Relaxed structures: CaGa3Al

Films of CaGa3Al with (100) faces were cut to different thicknesses. Each has the bulk's composition, and bare surfaces. The in-plane lattice was held at the bulk's, and all atoms relaxed.

The (100) surface of CaGa3Al (I4mm), 6.5 Å film, relaxed in r2SCAN (our DFT code):
15
Lattice="4.3435 0 0 0 10.7019 0 0 0 17.3181" pbc="T T F"
Al 2.172 1.352 6.308
Ga 2.172 9.471 6.332
Ga 0 2.773 6.387
Ga 0 8.068 6.368
Ca 2.172 5.37 6.621
Ca 0 0.031 8.659
Ga 2.172 2.538 8.659
Ga 0 4.131 8.659
Al 0 6.719 8.659
Ga 2.172 8.245 8.659
Ca 2.172 5.37 10.697
Ga 0 2.773 10.931
Ga 0 8.068 10.95
Al 2.172 1.352 11.01
Ga 2.172 9.471 10.986

The (100) surface of CaGa3Al (I4mm), 6.5 Å film, relaxed in PBEsol (GPAW):
15
Lattice="4.3403 0 0 0 10.7473 0 0 0 17.3181" pbc="T T F"
Al 2.17 1.354 6.301
Ga 2.17 9.512 6.315
Ga 0 2.798 6.383
Ga 0 8.09 6.374
Ca 2.17 5.39 6.652
Ca 0 0.04 8.659
Ga 2.17 2.542 8.659
Ga 0 4.141 8.659
Al 0 6.742 8.659
Ga 2.17 8.3 8.659
Ca 2.17 5.39 10.666
Ga 0 2.798 10.935
Ga 0 8.09 10.944
Al 2.17 1.354 11.017
Ga 2.17 9.512 11.003

The (100) surface of CaGa3Al (I4mm), 8.6 Å film, relaxed in r2SCAN (our DFT code):
20
Lattice="4.3435 0 0 0 10.7019 0 0 0 19.4771" pbc="T T F"
Al 2.172 1.368 6.323
Ga 0 8.055 6.33
Ga 2.172 9.472 6.339
Ga 0 2.799 6.357
Ca 2.172 5.348 6.589
Ca 0 0.023 8.636
Ga 2.172 2.651 8.604
Ga 0 4.146 8.642
Al 0 6.689 8.611
Ga 2.172 8.152 8.585
Ca 2.172 5.374 10.841
Ga 2.172 9.497 10.836
Al 2.172 1.338 10.866
Ga 0 2.801 10.892
Ga 0 8.002 10.873
Ca 0 10.699 12.888
Ga 2.172 2.704 13.147
Ga 0 4.121 13.138
Ga 2.172 8.15 13.121
Al 0 6.719 13.154

The (100) surface of CaGa3Al (I4mm), 8.6 Å film, relaxed in PBEsol (GPAW):
20
Lattice="4.3403 0 0 0 10.7473 0 0 0 19.4771" pbc="T T F"
Al 2.17 1.369 6.315
Ga 0 2.838 6.341
Ga 0 8.063 6.316
Ga 2.17 9.51 6.315
Ca 2.17 5.373 6.628
Ca 0 0.027 8.642
Ga 2.17 2.66 8.598
Al 0 6.712 8.617
Ga 2.17 8.197 8.573
Ga 0 4.163 8.651
Ca 2.17 5.4 10.836
Ga 2.17 9.537 10.826
Al 2.17 1.338 10.86
Ga 0 2.824 10.904
Ga 0 8.033 10.879
Ca 0 -0.001 12.85
Ga 2.17 8.212 13.137
Ga 2.17 2.689 13.161
Ga 0 4.136 13.162
Al 0 6.742 13.163

The (100) surface of CaGa3Al (I4mm), 10.8 Å film, relaxed in r2SCAN (our DFT code):
25
Lattice="4.3435 0 0 0 10.7019 0 0 0 21.6362" pbc="T T F"
Al 2.172 1.347 6.332
Ga 0 8.048 6.337
Ga 0 2.8 6.372
Ga 2.172 9.482 6.354
Ca 2.172 5.357 6.611
Ca 0 0.018 8.607
Ga 2.172 2.652 8.594
Ga 0 4.166 8.626
Al 0 6.684 8.6
Ga 2.172 8.162 8.594
Al 2.172 1.303 10.818
Ga 0 2.738 10.818
Ca 2.172 5.362 10.818
Ga 0 8.076 10.818
Ga 2.172 9.521 10.818
Ca 0 0.018 13.029
Ga 2.172 2.652 13.042
Ga 0 4.166 13.01
Al 0 6.684 13.036
Ga 2.172 8.162 13.042
Ca 2.172 5.357 15.025
Al 2.172 1.347 15.304
Ga 0 2.8 15.265
Ga 0 8.048 15.299
Ga 2.172 9.482 15.282

The (100) surface of CaGa3Al (I4mm), 10.8 Å film, relaxed in PBEsol (GPAW):
25
Lattice="4.3403 0 0 0 10.7473 0 0 0 21.6362" pbc="T T F"
Al 2.17 1.35 6.323
Ga 0 8.071 6.336
Ga 2.17 9.522 6.328
Ga 0 2.827 6.362
Ca 2.17 5.378 6.655
Ca 0 0.02 8.616
Ga 2.17 2.663 8.59
Ga 0 4.18 8.632
Al 0 6.71 8.608
Ga 2.17 8.205 8.582
Al 2.17 1.299 10.818
Ga 0 2.746 10.818
Ca 2.17 5.391 10.818
Ga 0 8.114 10.818
Ga 2.17 9.559 10.818
Ca 0 0.02 13.02
Ga 2.17 2.663 13.046
Ga 0 4.18 13.004
Al 0 6.71 13.028
Ga 2.17 8.205 13.054
Ca 2.17 5.378 14.981
Al 2.17 1.35 15.313
Ga 0 2.827 15.274
Ga 0 8.071 15.301
Ga 2.17 9.522 15.308

The (100) surface of CaGa3Al (I4mm), 13.0 Å film, relaxed in r2SCAN (our DFT code):
30
Lattice="4.3435 0 0 0 10.7019 0 0 0 23.7952" pbc="T T F"
Al 2.172 1.354 6.329
Ga 2.172 9.485 6.347
Ga 0 2.796 6.409
Ga 0 8.059 6.375
Ca 2.172 5.346 6.638
Ca 0 0.024 8.625
Ga 2.172 2.654 8.6
Ga 0 4.163 8.649
Al 0 6.681 8.614
Ga 2.172 8.158 8.59
Al 2.172 1.304 10.814
Ga 0 2.733 10.835
Ca 2.172 5.356 10.812
Ga 0 8.086 10.812
Ga 2.172 9.533 10.803
Ca 0 0.005 12.984
Ga 2.172 2.735 12.984
Ga 0 4.183 12.992
Al 0 6.655 12.981
Ga 2.172 8.084 12.96
Ga 2.172 9.514 15.147
Al 2.172 1.33 15.181
Ga 0 2.807 15.205
Ca 2.172 5.375 15.17
Ga 0 8.005 15.196
Ca 0 10.697 17.157
Ga 2.172 2.708 17.42
Ga 0 4.134 17.448
Ga 2.172 8.147 17.387
Al 0 6.705 17.466

The (100) surface of CaGa3Al (I4mm), 13.0 Å film, relaxed in PBEsol (GPAW):
30
Lattice="4.3403 0 0 0 10.7473 0 0 0 23.7952" pbc="T T F"
Al 2.17 1.357 6.319
Ga 2.17 9.523 6.32
Ga 0 2.828 6.39
Ga 0 8.077 6.366
Ca 2.17 5.37 6.68
Ca 0 0.03 8.635
Ga 2.17 2.661 8.597
Al 0 6.704 8.622
Ga 2.17 8.202 8.579
Ga 0 4.177 8.657
Al 2.17 1.302 10.819
Ga 0 2.743 10.833
Ca 2.17 5.381 10.816
Ga 0 8.125 10.808
Ga 2.17 9.573 10.801
Ca 0 0.007 12.98
Ga 2.17 2.751 12.988
Ga 0 4.199 12.994
Al 0 6.676 12.976
Ga 2.17 8.117 12.962
Ga 2.17 9.551 15.139
Al 2.17 1.33 15.173
Ga 0 2.828 15.217
Ca 2.17 5.403 15.161
Ga 0 8.034 15.198
Ca 0 10.744 17.115
Ga 2.17 2.704 17.429
Ga 2.17 8.202 17.405
Ga 0 4.15 17.475
Al 0 6.731 17.476
